Relaxed structures from a DFT study of Cl on O's site in BaTiO3 (P4mm)

They can include metastable forms and reference structures, such as a clean host or a free molecule. Learned potentials proposed many of the starting structures, and made any amorphous part.

A periodic cell (Ba12ClO35Ti12, charge +1), relaxed in r2SCAN:
60
Lattice="-3.972 -7.944 -4.1134 3.972 -7.944 4.1134 -7.944 3.972 4.1134" pbc="T T T"
Ti -5.934 -5.968 -2.159
O -1.971 -11.898 -2.026
O -3.947 -9.922 -2.036
O -5.944 -7.94 -2.024
O -7.932 -5.952 -2.032
O -1.972 -7.93 -1.927
O -3.954 -5.951 -1.925
O -1.977 -3.982 -1.926
Ti -1.995 -5.962 -1.7
Ba -3.928 -11.919 -0.036
Ba -0.089 -11.846 -0.029
Ba -3.985 -7.957 0.005
Ba 0.02 -7.979 0.028
Ba -7.861 -4.041 -0.024
Ba -4.013 -3.938 0.038
Ba 0.021 -3.938 0.023
O -1.94 -13.896 0.107
O -1.98 -9.915 0.118
O -5.948 -5.963 0.113
O -1.979 -5.962 0.122
O -9.916 -5.906 0.088
O -6 -1.979 0.123
O -1.992 -1.997 0.1
Ti -5.982 -9.932 1.757
O -3.978 -9.934 2.026
Ti -2.034 -9.929 1.965
O -5.962 -7.964 2.031
Ti -5.973 -5.988 1.959
Ti -9.949 -5.923 1.962
Ti -6.009 -1.985 1.976
Ti -2.03 -1.992 1.961
O -1.971 -11.908 2.112
O 0.016 -9.936 2.111
O -1.975 -7.939 2.128
O 1.992 -7.936 2.097
O -7.927 -5.955 2.096
O -3.954 -5.967 2.114
O -0.001 -5.957 2.107
Ti -1.978 -5.949 2.147
O -5.964 -3.973 2.118
O -1.976 -3.988 2.104
O -3.969 -1.982 2.093
O -5.955 0.018 2.099
O -7.95 -1.978 2.183
Ba -3.995 0.024 4.05
Ba 0.008 -7.959 4.108
Ba 3.88 -8.018 4.081
Ba -3.911 -7.883 4.116
Ba -4.016 -3.991 4.069
O -1.985 -1.992 4.072
Cl -5.966 -9.942 4.153
O -5.959 -6.004 4.243
O -1.963 -5.952 4.154
O -5.968 -1.978 4.214
Ti -5.997 -6.011 6.104
Ti -1.987 -5.926 6.094
O -1.981 -3.973 6.12
Ti -5.944 -1.998 6.058
O -3.956 -1.99 6.114
O -3.936 -5.956 6.2

A periodic cell (Ba12ClO35Ti12, charge +1), relaxed in r2SCAN:
60
Lattice="-3.972 -7.944 -4.1134 3.972 -7.944 4.1134 -7.944 3.972 4.1134" pbc="T T T"
Ti -5.952 -5.962 -2.16
O -5.9 -7.949 -1.992
Cl -1.985 -7.944 -1.971
O -7.922 -5.966 -2.01
O -3.944 -5.871 -2.011
O -1.986 -3.858 -1.978
Ba -7.89 -3.972 -0.097
Ba -4.007 -3.94 0.017
O -1.975 -13.923 0.115
O -1.991 -9.974 0.099
O -5.95 -9.944 0.129
Ba -4.058 -7.94 0.079
Ba 0.047 -7.936 0.057
O -9.922 -6.059 0.111
O -5.966 -5.95 0.114
O -1.99 -5.905 0.096
O -5.968 -1.98 0.111
O -1.976 -1.967 0.114
Ti -1.997 -9.938 1.932
Ti -9.941 -6.267 1.935
Ti -1.997 -5.949 1.931
Ti -5.988 -1.978 1.949
Ti -9.946 -1.68 1.941
Ti -5.971 -9.934 1.975
Ti -5.992 -5.953 1.958
Ti -1.98 -1.999 1.951
O -1.976 -11.911 2.105
O -7.946 -9.956 2.105
O -3.969 -9.929 2.104
O 0.011 -9.907 2.093
O -5.96 -7.943 2.111
O -1.986 -7.937 2.078
O 1.99 -7.944 2.119
O -7.966 -6.033 2.1
O 0.009 -5.981 2.093
O -3.981 -5.949 2.094
O 1.989 -4.086 2.138
O -6.007 -3.967 2.114
O -1.981 -3.978 2.111
O 0.026 -2.071 2.098
O -3.963 -1.987 2.095
O -7.958 -1.905 2.097
O -5.95 0 2.108
O -5.948 -11.92 2.156
Ba -3.928 -7.905 4.038
Ba -3.939 -3.969 4.046
Ba -3.932 -0.039 4.042
Ba -7.966 -7.934 4.077
Ba -0.027 -7.945 4.109
Ba -0.031 -4.002 4.116
Ba -7.961 -0.007 4.087
O -5.954 -9.829 4.23
O -1.982 -5.952 4.24
O -5.957 -5.932 4.226
O -5.953 -2.005 4.227
Ti -1.992 -5.975 6.083
Ti -5.959 -5.889 6.067
Ti -5.959 -2.054 6.066
O -3.971 -5.941 6.214
Ba -4.01 -3.976 8.162

A periodic cell (Ba26ClO77Ti26, charge +1), relaxed in r2SCAN:
130
Lattice="11.9159 3.972 0 0 11.9159 -4.1134 3.972 0 12.3402" pbc="T T T"
Ti 9.909 9.939 -2.16
Ti 1.967 9.934 -2.129
Ti 5.95 9.922 -2.13
Ti 9.896 13.889 -2.133
O 1.98 7.942 -1.996
O 5.958 7.938 -1.995
O 3.968 9.927 -1.99
O 7.941 9.925 -1.998
O 11.91 9.929 -2.007
O 5.946 11.909 -1.992
O 9.919 11.91 -1.996
O 7.932 13.899 -1.996
O 11.906 13.901 -1.994
O 1.978 11.925 -1.902
Ba 4.044 4.048 -0.016
Ba 7.929 3.965 -0.019
Ba 3.961 7.934 -0.017
Ba 7.94 7.933 -0.021
Ba 11.835 8.016 -0.023
Ba 3.991 11.875 0.036
Ba 7.929 11.909 -0.024
Ba 11.911 11.907 -0.022
Cl 1.971 1.983 0.052
O 5.908 1.985 0.136
O 1.981 5.916 0.133
O 5.97 5.967 0.125
O 9.962 5.952 0.115
O 1.976 9.914 0.133
O 5.958 9.909 0.118
O 9.912 9.934 0.121
O 9.918 13.889 0.118
Ti 5.917 1.985 1.987
Ti 1.974 5.925 1.978
Ti 5.957 5.964 1.975
Ti 9.932 5.95 1.974
Ti 1.968 9.895 1.971
Ti 5.951 9.915 1.965
Ti 9.911 9.927 1.966
Ti 9.913 13.889 1.965
O 5.953 3.977 2.119
O 9.927 3.97 2.116
O 3.973 5.954 2.117
O 7.956 5.956 2.111
O 1.978 7.93 2.119
O 5.961 7.938 2.118
O 9.931 7.94 2.111
O 3.966 9.913 2.115
O 7.941 9.919 2.114
O 11.909 9.921 2.113
O 5.953 11.904 2.097
O 9.919 11.909 2.114
O 11.908 13.889 2.115
O 3.951 1.984 2.201
O 1.979 3.959 2.206
O 11.922 5.954 2.203
Ti 1.964 1.974 2.427
Ba 3.993 4.003 4.144
Ba 7.936 3.972 4.09
Ba 3.963 7.936 4.093
Ba 7.943 7.938 4.094
Ba 11.875 7.971 4.145
Ba 3.956 11.876 4.079
Ba 7.946 11.893 4.069
Ba 11.902 11.909 4.087
O 5.951 1.985 4.22
Ba 11.87 3.93 4.151
O 5.961 5.972 4.234
O 9.92 5.957 4.246
O 5.953 9.91 4.217
O 9.919 9.93 4.235
O 13.892 9.933 4.248
O 9.928 13.894 4.218
O 13.886 13.891 4.231
O 1.97 1.982 4.259
Ti 5.954 1.983 6.063
Ti 5.95 5.974 6.081
Ti 9.912 5.958 6.083
Ti 5.943 9.938 6.057
Ti 9.917 9.927 6.078
Ti 13.884 9.939 6.084
O 5.95 11.923 6.135
Ti 9.897 13.898 6.057
Ti 13.872 13.884 6.07
O 3.945 1.983 6.22
O 7.94 1.98 6.21
O 5.955 3.981 6.211
O 9.92 3.969 6.229
O 13.888 3.976 6.241
O 3.966 5.97 6.228
O 7.942 5.968 6.231
O 11.918 5.956 6.239
O 9.922 7.948 6.234
O 13.889 7.933 6.24
O 5.955 7.953 6.23
O 3.961 9.927 6.222
O 7.938 9.932 6.226
O 11.906 9.936 6.23
O 9.918 11.916 6.228
O 13.888 11.916 6.231
O 11.905 13.899 6.225
Ti 13.887 5.948 6.256
O 5.948 1.984 8.19
Ba 3.957 4.008 8.189
Ba 7.951 3.992 8.18
Ba 11.889 3.951 8.215
Ba 3.965 7.952 8.209
Ba 7.931 7.954 8.212
Ba 11.894 7.959 8.215
Ba 8.004 11.837 8.218
Ba 11.895 11.925 8.209
Ba 15.803 15.806 8.211
O 5.954 5.979 8.333
O 9.927 5.962 8.344
O 13.881 5.952 8.294
O 13.888 9.938 8.343
O 9.929 9.92 8.359
O 5.949 9.966 8.366
O 13.877 13.891 8.356
Ti 5.941 1.985 9.986
O 3.967 1.983 10.235
O 7.929 1.986 10.248
O 5.952 3.961 10.247
Ti 5.95 5.951 10.17
Ti 9.927 5.965 10.182
Ti 13.901 5.952 10.194
O 9.926 3.973 10.337
O 13.892 3.978 10.329
O 7.942 5.959 10.335
O 11.928 5.956 10.327
O 13.896 7.933 10.326

A periodic cell (Ba12ClO35Ti12, charge +1), relaxed in HSE06:
60
Lattice="-3.972 -7.944 -4.1134 3.972 -7.944 4.1134 -7.944 3.972 4.1134" pbc="T T T"
Ti -6.007 -5.974 -2.171
O -1.948 -11.884 -2.019
O -3.894 -9.915 -2.028
O -5.922 -7.938 -2.022
O -7.872 -5.951 -2.029
O -1.949 -7.911 -1.899
O -3.901 -5.951 -1.886
O -1.954 -3.966 -1.909
Ti -2.071 -5.996 -1.683
Ba -0.102 -11.849 -0.039
Ba -4.014 -7.971 0.003
Ba 0.015 -7.991 0.024
Ba -7.88 -4.056 -0.038
Ba -4.043 -3.933 0.025
O -1.921 -13.893 0.14
O -1.968 -9.921 0.136
O -5.946 -5.958 0.141
O -1.961 -5.96 0.13
O -9.907 -5.897 0.117
O -6 -1.978 0.14
O -1.976 -1.99 0.116
Ti -6.055 -9.948 1.745
Ti -6.038 -6.008 1.949
Ti -10.005 -5.948 1.949
Ti -2.087 -1.982 1.948
Ti 1.889 -10.012 1.977
O -3.929 -9.931 2.031
Ti -2.093 -9.936 1.951
O -5.933 -7.958 2.023
Ti -6.079 -1.997 1.964
O -1.95 -11.902 2.117
O 0.063 -9.935 2.119
O -1.957 -7.931 2.127
O 2.016 -7.915 2.103
O -7.877 -5.951 2.108
O -3.897 -5.959 2.123
Ti -2.046 -5.943 2.121
O 0.058 -5.949 2.112
O -5.939 -3.958 2.114
O -1.958 -3.993 2.101
O -3.917 -1.98 2.087
O -5.927 0.036 2.091
O -7.903 -1.969 2.182
Ba -4.034 0.02 4.045
Ba -0.018 -7.96 4.078
Ba 3.869 -8.018 4.068
Ba -3.924 -7.881 4.102
Ba -4.056 -3.986 4.071
Ba 0.017 -3.979 4.055
O -1.973 -1.993 4.081
Ba -7.93 0.033 4.123
Cl -5.944 -9.937 4.162
O -1.961 -5.956 4.164
O -5.962 -1.974 4.224
O -5.947 -6.011 4.261
Ti -6.018 -2.017 6.03
Ti -2.05 -5.934 6.06
O -1.948 -3.97 6.108
O -3.912 -1.986 6.104
O -3.88 -5.948 6.199

A periodic cell (Ba12ClO35Ti12, net moment 1 μB), relaxed in HSE06:
60
Lattice="-3.972 -7.944 -4.1134 3.972 -7.944 4.1134 -7.944 3.972 4.1134" pbc="T T T"
Ti -5.926 -5.971 -2.173
O -1.97 -11.911 -2.018
O -3.925 -9.905 -2.027
O -5.945 -7.894 -2.014
O -7.944 -5.948 -2.017
O -1.96 -7.941 -1.915
O -3.944 -5.951 -1.918
O -1.96 -3.973 -1.909
Ti -1.987 -5.956 -1.687
Ba -0.085 -11.844 -0.044
Ba -3.993 -7.957 -0.019
Ba -7.863 -4.058 -0.035
Ba -4.024 -3.941 0.015
O -1.932 -13.892 0.129
O -1.973 -9.947 0.118
O -5.949 -5.953 0.146
O -1.978 -5.962 0.085
O -9.909 -5.901 0.133
O -1.993 -1.963 0.106
O -6.011 -1.994 0.166
Ti -6.006 -9.958 1.747
Ti -2.059 -9.911 1.939
Ti -5.966 -6.01 1.947
O -3.976 -9.951 2.01
O -5.948 -7.95 2.032
Ti -9.955 -5.912 1.959
Ti -6.015 -1.991 1.973
Ti -2.044 -2.027 1.953
O -1.97 -11.933 2.123
O 0.041 -9.954 2.119
O -1.974 -8.049 2.126
O 2 -7.922 2.103
O -7.917 -5.956 2.116
O -3.976 -5.961 2.13
Ti -1.979 -5.959 2.123
O 0.025 -5.957 2.12
O -5.959 -3.961 2.132
O -1.976 -3.877 2.094
O -3.974 -1.965 2.094
O -5.961 0.008 2.117
O -7.948 -1.978 2.202
Ba -4.004 0.03 4.048
Ba 0.008 -7.96 4.095
Ba 3.883 -8.023 4.073
Ba -3.905 -7.876 4.108
Ba -7.914 -4.02 4.133
Ba -4.029 -3.998 4.071
Ba 0.037 -3.984 4.062
O -1.987 -1.967 4.088
Ba -7.909 0.049 4.134
Cl -5.953 -9.938 4.151
O -1.971 -5.962 4.233
O -5.967 -1.981 4.236
O -5.952 -6.008 4.279
Ti -5.964 -1.995 6.037
Ti -6.007 -6.016 6.101
Ti -1.986 -5.938 6.061
O -1.984 -3.949 6.113
O -3.944 -1.983 6.112
O -3.927 -5.953 6.224

A periodic cell (Ba12ClO35Ti12, charge +1), relaxed in DD-RSH-CAM:
60
Lattice="-3.972 -7.944 -4.1134 3.972 -7.944 4.1134 -7.944 3.972 4.1134" pbc="T T T"
Ti -6 -5.977 -2.167
O -1.949 -11.895 -2.016
O -3.884 -9.915 -2.017
O -5.926 -7.935 -2.02
O -7.875 -5.95 -2.03
O -1.949 -7.908 -1.891
O -3.901 -5.951 -1.88
O -1.955 -3.967 -1.903
Ti -2.068 -5.99 -1.682
Ba -0.107 -11.852 -0.038
Ba -4.014 -7.966 0.004
Ba 0.014 -7.99 0.025
Ba -7.878 -4.063 -0.044
Ba -4.046 -3.935 0.028
O -1.965 -9.924 0.142
O -5.95 -5.958 0.147
O -1.963 -5.958 0.126
O -9.903 -5.892 0.144
O -1.974 -1.989 0.133
O -1.917 -13.896 0.158
O -6.008 -1.979 0.153
Ti -6.058 -9.95 1.737
Ti -2.1 -9.937 1.945
Ti -6.034 -6.01 1.941
Ti 1.889 -10.014 1.982
O -3.928 -9.931 2.023
O -5.939 -7.962 2.015
Ti -10.006 -5.937 1.955
Ti -6.086 -1.994 1.964
Ti -2.092 -1.981 1.958
O -1.954 -11.896 2.118
O 0.074 -9.936 2.123
O -1.959 -7.935 2.125
O 2.016 -7.908 2.102
O -7.867 -5.954 2.114
O -3.895 -5.963 2.12
O 0.049 -5.952 2.108
Ti -2.034 -5.94 2.105
O -5.946 -3.955 2.113
O -1.961 -3.998 2.101
O -3.911 -1.98 2.087
O -5.932 0.034 2.087
O -7.907 -1.967 2.185
Ba 0.022 -3.985 4.05
Ba -4.04 0.029 4.04
Ba -0.016 -7.957 4.075
Ba 3.866 -8.024 4.068
Ba -3.922 -7.876 4.09
Ba -4.06 -3.994 4.058
O -1.977 -1.992 4.081
Ba -7.928 0.042 4.126
Cl -5.945 -9.94 4.158
O -1.959 -5.958 4.157
O -5.966 -1.974 4.231
O -5.946 -6.016 4.28
Ti -2.038 -5.933 6.027
Ti -6.012 -2.01 6.025
O -1.953 -3.966 6.093
O -3.915 -1.99 6.089
O -3.862 -5.948 6.198

A periodic cell (Ba12ClO35Ti12, net moment 1 μB), relaxed in DD-RSH-CAM:
60
Lattice="-3.972 -7.944 -4.1134 3.972 -7.944 4.1134 -7.944 3.972 4.1134" pbc="T T T"
Ti -5.924 -5.97 -2.172
O -1.967 -11.908 -2.022
O -3.919 -9.899 -2.027
O -5.945 -7.894 -2.014
O -7.942 -5.946 -2.017
O -1.958 -7.934 -1.916
O -3.942 -5.951 -1.92
O -1.959 -3.976 -1.906
Ti -1.986 -5.954 -1.685
Ba -0.086 -11.839 -0.05
Ba -3.994 -7.958 -0.024
Ba -7.855 -4.057 -0.038
Ba -4.027 -3.936 0.014
O -1.927 -13.891 0.14
O -1.973 -9.949 0.122
O -1.98 -5.963 0.082
O -9.907 -5.895 0.143
O -1.995 -1.961 0.119
O -5.952 -5.952 0.152
O -6.015 -1.994 0.18
Ti -6.006 -9.954 1.738
Ti -2.061 -9.913 1.927
Ti -5.958 -6.009 1.941
O -3.978 -9.956 1.998
O -5.953 -7.953 2.022
Ti -9.952 -5.913 1.958
Ti -6.016 -1.991 1.976
Ti -2.047 -2.025 1.954
O -1.971 -11.931 2.12
O 0.042 -9.96 2.119
O -1.976 -8.061 2.131
O 2.002 -7.926 2.1
O -7.915 -5.953 2.113
O -3.984 -5.965 2.13
Ti -1.978 -5.96 2.128
O 0.035 -5.959 2.118
O -5.963 -3.962 2.132
O -1.979 -3.868 2.099
O -3.976 -1.96 2.094
O -5.964 0.014 2.118
O -7.947 -1.975 2.206
Ba -4.006 0.032 4.044
Ba 0.008 -7.963 4.091
Ba 3.874 -8.029 4.07
Ba -3.901 -7.877 4.105
Ba -7.912 -4.024 4.133
Ba -4.033 -3.998 4.064
Ba 0.036 -3.985 4.055
O -1.989 -1.965 4.087
Ba -7.91 0.051 4.137
Cl -5.95 -9.937 4.16
O -1.972 -5.966 4.249
O -5.965 -1.982 4.24
O -5.951 -6.015 4.293
Ti -5.968 -1.997 6.032
Ti -6.008 -6.014 6.101
Ti -1.985 -5.934 6.062
O -1.988 -3.951 6.106
O -3.944 -1.987 6.104
O -3.926 -5.958 6.225
